Relaxed structures: CuSe2

The amount of S in CuSe2 was varied, by putting it in place of one Se atom in cells of 24, 12 and 6 atoms. In each cell the atoms and the lattice relaxed.

S substituting for Se in CuSe2 (Pnnm), 6.25% S, relaxed in PBE (VASP):
24
Lattice="-5.0263 6.2253 0 -5.0321 -6.23 0 5.0292 0.0024 7.6046" pbc="T T T"
Cu -4.998 -6.118 0
S -4.124 -3.787 0
Se -5.917 -2.455 0
Cu -5.016 -0.013 0
Se -4.08 2.406 0
Se -5.978 3.827 0
Cu -2.582 -3.154 1.823
Se -3.456 -0.718 1.897
Se -6.599 0.71 1.883
Se -1.56 0.71 1.907
Cu -2.497 3.112 1.909
Se -3.458 5.519 1.878
Se -4.082 -3.825 3.785
Se -0.95 -2.407 3.786
Cu -5.025 -0.012 3.797
Cu 0.004 -0.01 3.808
Se -4.079 2.402 3.819
Se -0.947 3.821 3.818
Se -1.563 -5.518 5.698
Cu -2.5 -3.116 5.696
Se -3.46 -0.709 5.727
Se 1.574 -0.716 5.707
Se -1.569 0.713 5.721
Cu -2.579 3.074 5.782

S substituting for Se in CuSe2 (Pnnm), 6.25% S, relaxed in PBEsol (SIESTA):
24
Lattice="-5.0305 6.1804 0 -5.0298 -6.1799 0 5.0301 -0.0003 7.4951" pbc="T T T"
Cu -4.978 -6.033 0
S -4.091 -3.792 0
Se -5.908 -2.418 0
Cu -5.017 -0.015 0
Se -4.067 2.365 0
Se -5.975 3.852 0
Cu -2.607 -3.14 1.77
Se -3.47 5.448 1.849
Se -3.468 -0.742 1.871
Se -6.586 0.733 1.856
Se -1.55 0.739 1.884
Cu -2.495 3.093 1.884
Se -4.079 -3.823 3.732
Se -0.974 -2.364 3.706
Cu -5.024 -0.012 3.743
Cu 0.006 -0.013 3.752
Se -4.08 2.358 3.763
Se -0.975 3.816 3.789
Se -1.549 -5.441 5.611
Cu -2.495 -3.087 5.611
Se -3.469 -0.732 5.646
Se 1.563 -0.742 5.624
Se -1.556 0.733 5.639
Cu -2.607 3.04 5.725

S substituting for Se in CuSe2 (Pnnm), 12.5% S, relaxed in PBE (VASP):
12
Lattice="-5.0061 -0.0028 -3.7949 5.0061 0.0028 -3.7949 -0.0034 -6.202 -3.7949" pbc="T T T"
Se -1.555 -5.491 -9.469
Se 0.943 -3.811 -7.59
Se -0.951 -2.384 -7.59
Se -1.555 -5.491 -5.711
Cu -2.552 -3.139 -5.749
Se 1.563 -0.712 -5.709
Cu 2.454 -3.136 -5.636
Cu 0.027 -6.088 -3.795
S 0.909 -3.763 -3.795
Se -0.89 -2.452 -3.795
Cu 0.023 -0.034 -3.795
Se 1.563 -0.712 -1.881

S substituting for Se in CuSe2 (Pnnm), 12.5% S, relaxed in PBEsol (SIESTA):
12
Lattice="-4.9995 0.004 -3.7427 4.9995 -0.004 -3.7427 0.005 -6.1532 -3.7427" pbc="T T T"
Se -1.531 -5.417 -9.332
Se 0.952 -3.813 -7.485
Se -0.947 -2.312 -7.485
Cu -2.567 -3.12 -5.692
Se -1.531 -5.417 -5.638
Se 1.551 -0.739 -5.635
Cu 2.433 -3.124 -5.537
Cu 0.054 -5.998 -3.743
S 0.941 -3.762 -3.743
Se -0.898 -2.429 -3.743
Cu 0.022 -0.05 -3.743
Se 1.551 -0.739 -1.851

S substituting for Se in CuSe2 (Pnnm), 25% S, relaxed in PBE (VASP):
6
Lattice="0 0 3.7619 4.9807 0.0033 0 0.004 6.1541 0" pbc="T T T"
Cu 0.051 0.074 0
S 0.906 2.413 0
Se 4.098 3.739 0
Se 3.442 0.717 1.881
Cu 2.398 3.01 1.881
Se 1.568 5.44 1.881

S substituting for Se in CuSe2 (Pnnm), 25% S, relaxed in PBEsol (GPAW):
6
Lattice="0 0 3.6822 4.9083 -0.0041 0 -0.005 6.0344 0" pbc="T T T"
Cu 0.053 0.075 0
S 0.895 2.35 0
Se 4.023 3.678 0
Se 3.399 0.71 1.841
Cu 2.356 2.948 1.841
Se 1.532 5.315 1.841

S substituting for Se in CuSe2 (Pnnm), 25% S, relaxed in r2SCAN (GPAW):
6
Lattice="0 0 3.7295 4.9663 0.0028 0 0.0034 6.109 0" pbc="T T T"
Cu 0.046 0.066 0
S 0.892 2.393 0
Se 4.095 3.713 0
Se 3.417 0.71 1.865
Cu 2.398 2.994 1.865
Se 1.576 5.403 1.865
